Monoclinic SrGeSe3 from first principles

The starting structure is a calculated one from the Alexandria database (agm003716545).

VASP relaxed the cell in r2SCAN, with PBE PAW potentials (Ge_d, Se, Sr_sv), a 500 eV cutoff, Gaussian smearing of 0.02 eV. That geometry also served for the hybrid HSE06 (VASP). A copy was also relaxed with PBEsol (VASP).

Computing times, on virtual CPUs of a shared Intel Xeon server
Method | k-points | One run
r2SCAN (VASP) | 3×3×5 | not given
r2SCAN (GPAW) | 3×3×5 | 3.9 min on 8 CPUs
PBEsol (VASP) | 3×3×5 | not given
r2SCAN+D3(BJ) (VASP) | 3×3×5 | not given
MS-B86bl (VASP) | 3×3×5 | not given
HSE06 (VASP) | 2×2×3 | not given
One run is the wall time to compute the 10-atom cell from scratch, at fixed geometry with those k-points, plus any analysis of its bands, orbitals and charges, which differs between methods. Semilocal runs correct the energies, forces and stresses of HSE06 (VASP) for a coarse k-mesh, and a single run's time leaves them out.

The HSE06 k-mesh is coarse, which can put its gap about 0.05 eV off.

The crystal is monoclinic (C2/m). Its primitive cell in JSON:
{"lattice_angstrom": [[6.1773, -4.7337, 0.0546], [6.1773, 4.7337, 0.0546], [-0.2799, 0.0, 4.836]], "species": ["Ge", "Ge", "Se", "Se", "Se", "Se", "Se", "Se", "Sr", "Sr"], "fractional": [[0.6749, 0.3251, 0.0], [0.3251, 0.6749, 0.0], [0.3979, 0.3979, 0.2432], [0.6021, 0.6021, 0.7568], [0.9287, 0.3424, 0.2515], [0.0713, 0.6576, 0.7485], [0.6576, 0.0713, 0.7485], [0.3424, 0.9287, 0.2515], [0.2108, 0.2108, 0.7668], [0.7892, 0.7892, 0.2332]]}

Property | r2SCAN | HSE06 | PBEsol
Band gap (eV) | 1.49 | 2.03 | 0.95
Formation energy (eV/atom) | −1.083 | n/a | −0.916
Volume per atom (Å³) | 28.30 | n/a | 27.03
Bulk modulus (GPa) | n/a | n/a | 32

In r2SCAN the gap is indirect; the valence edge is mainly Se p; the conduction edge is mainly Se p and Ge s.

At 0 K, PBEsol finds no imaginary vibration at the zone centre, though the machine-learned potential PET-MAD-S 1.6 finds a vibration that is very soft or unstable.